Trigonal Cd3SnHgSe5 from first principles

This crystal was built from Cd3SnZnSe5 (R3m; itself made from CdSe by substitution) by replacing Zn by Hg.

How was it computed?
The geometry is from r2SCAN (VASP, 450 eV cutoff) under symmetry constraints. Values from PBEsol (VASP) and the machine-learned potential PET-OMat-S follow a separate relaxation.

Computing times, on virtual CPUs of a shared Intel Xeon server
Method | k-points | One run
r2SCAN (VASP) | 9×9×9 | 4.1 min on 16 CPUs
PBEsol (VASP) | 9×9×9 | 3 min on 4 CPUs
PET-OMat-S | n/a | under 1 s on 1 CPU
One run is the wall time to compute the 10-atom cell from scratch, at fixed geometry with those k-points, plus any analysis of its bands, orbitals and charges, which differs between methods.

A machine-learned potential finds that this structure, once disturbed, distorts and gains at least 46 meV per atom. The density of states is a broadened average over interpolated bands, and can be 20% or more from the value at the Fermi level itself.

Where are the atoms?
The crystal is trigonal (R3m). Its primitive cell in JSON:
{"lattice_angstrom": [[-4.0774, 0.0, 0.0], [2.0387, -3.5311, 0.0], [2.0387, 1.177, 16.6439]], "species": ["Hg", "Se", "Se", "Se", "Se", "Se", "Cd", "Cd", "Cd", "Sn"], "fractional": [[0.1982, 0.5991, 0.7972], [0.6013, 0.3006, 0.9019], [0.7974, 0.8987, 0.6961], [0.0003, 0.5002, 0.5005], [0.2046, 0.1023, 0.3069], [0.3964, 0.6982, 0.0945], [0.9949, 0.9974, 0.9923], [0.4017, 0.2008, 0.6025], [0.6052, 0.8026, 0.4077], [0.8002, 0.4001, 0.2002]]}

What does the calculation predict?
Property | Method and value
Formation energy (eV/atom) | r2SCAN gives −0.494, PBEsol gives −0.400, PET-OMat-S gives −0.382
Volume per atom (Å³) | r2SCAN gives 23.96, PBEsol gives 23.21, PET-OMat-S gives 24.72
Density of states at E_F (states/eV per atom) | r2SCAN gives 0.16, PBEsol gives 0.17

It has no band gap in r2SCAN.

What is known of its stability?
At 0 K, PET-OMat-S finds it unstable, with imaginary vibration at the zone centre (down to 48i cm⁻¹).